Relaxed structures: K2HfCl2I4

A uniaxial stress strained K2HfCl2I4 along [001]. Positive strain is tensile. Indices refer to the conventional cell of the ordered crystal (C2/m). The atoms and the rest of the lattice relaxed, so that the only stress is the imposed one.

K2HfCl2I4 (C2/m), relaxed in PBEsol:
{"group": "C2/m", "cell": {"a": 12.8, "b": 8.046, "c": 7.986, "beta": 128.32}, "sites": [["Cl", "4i", 0.2359, 0, 0.1759], ["Hf", "2a", 0, 0, 0], ["I", "8j", 0.037, 0.2494, 0.2845], ["K", "4i", 0.2494, 0, 0.7892]]}

K2HfCl2I4 (C2/m), -2.4% uniaxial strain along [001], relaxed in r2SCAN:
{"group": "C2/m", "cell": {"a": 12.984, "b": 8.213, "c": 7.935, "beta": 127.39}, "sites": [["Cl", "4i", 0.2307, 0, 0.1675], ["Hf", "2a", 0, 0, 0], ["I", "8j", 0.0376, 0.2474, 0.2862], ["K", "4i", 0.2493, 0.5, 0.2151]]}

K2HfCl2I4 (C2/m), -2.4% uniaxial strain along [001], relaxed in PBEsol:
{"group": "C2/m", "cell": {"a": 12.806, "b": 8.071, "c": 7.794, "beta": 127.42}, "sites": [["Cl", "4i", 0.2329, 0, 0.1701], ["Hf", "2a", 0, 0, 0], ["I", "8j", 0.0387, 0.2498, 0.2898], ["K", "4i", 0.2492, 0.5, 0.2155]]}

K2HfCl2I4 (C2/m), -1.2% uniaxial strain along [001], relaxed in r2SCAN:
{"group": "C2/m", "cell": {"a": 12.971, "b": 8.205, "c": 8.033, "beta": 127.82}, "sites": [["Cl", "4i", 0.2323, 0, 0.1707], ["Hf", "2a", 0, 0, 0], ["I", "8j", 0.0365, 0.2471, 0.2834], ["K", "4i", 0.25, 0, 0.7873]]}

K2HfCl2I4 (C2/m), -1.2% uniaxial strain along [001], relaxed in PBEsol:
{"group": "C2/m", "cell": {"a": 12.799, "b": 8.057, "c": 7.89, "beta": 127.86}, "sites": [["Cl", "4i", 0.2345, 0, 0.1731], ["Hf", "2a", 0, 0, 0], ["I", "8j", 0.0378, 0.2496, 0.2871], ["K", "4i", 0.25, 0, 0.7866]]}

K2HfCl2I4 (C2/m), +1.2% uniaxial strain along [001], relaxed in r2SCAN:
{"group": "C2/m", "cell": {"a": 12.984, "b": 8.189, "c": 8.228, "beta": 128.75}, "sites": [["Cl", "4i", 0.2352, 0, 0.177], ["Hf", "2a", 0, 0, 0], ["I", "8j", 0.0348, 0.2468, 0.2779], ["K", "4i", 0.2495, 0, 0.7933]]}

K2HfCl2I4 (C2/m), +1.2% uniaxial strain along [001], relaxed in PBEsol:
{"group": "C2/m", "cell": {"a": 12.808, "b": 8.036, "c": 8.082, "beta": 128.77}, "sites": [["Cl", "4i", 0.2373, 0, 0.1785], ["Hf", "2a", 0, 0, 0], ["I", "8j", 0.0365, 0.2493, 0.2819], ["K", "4i", 0.2489, 0, 0.7915]]}

K2HfCl2I4 (C2/m), +2.4% uniaxial strain along [001], relaxed in r2SCAN:
{"group": "C2/m", "cell": {"a": 12.996, "b": 8.182, "c": 8.326, "beta": 129.21}, "sites": [["Cl", "4i", 0.2365, 0, 0.1801], ["Hf", "2a", 0, 0, 0], ["I", "8j", 0.0339, 0.2467, 0.275], ["K", "4i", 0.2496, 0, 0.7966]]}

K2HfCl2I4 (C2/m), +2.4% uniaxial strain along [001], relaxed in PBEsol:
{"group": "C2/m", "cell": {"a": 12.821, "b": 8.026, "c": 8.178, "beta": 129.23}, "sites": [["Cl", "4i", 0.2386, 0, 0.1812], ["Hf", "2a", 0, 0, 0], ["I", "8j", 0.0359, 0.2492, 0.2793], ["K", "4i", 0.2488, 0, 0.7944]]}

K2HfCl2I4 (C2/m), +2.4% uniaxial strain along [001], other dimensions held, relaxed in r2SCAN:
{"group": "C2/m", "cell": {"a": 13.094, "b": 8.196, "c": 8.326, "beta": 128.94}, "sites": [["Cl", "4i", 0.2338, 0, 0.1759], ["Hf", "2a", 0, 0, 0], ["I", "8j", 0.0347, 0.2465, 0.2756], ["K", "4i", 0.2497, 0, 0.7957]]}

K2HfCl2I4 (C2/m), +2.4% uniaxial strain along [001], other dimensions held, relaxed in PBEsol:
{"group": "C2/m", "cell": {"a": 12.917, "b": 8.046, "c": 8.178, "beta": 128.97}, "sites": [["Cl", "4i", 0.2359, 0, 0.1771], ["Hf", "2a", 0, 0, 0], ["I", "8j", 0.0365, 0.2489, 0.2797], ["K", "4i", 0.2489, 0, 0.7934]]}
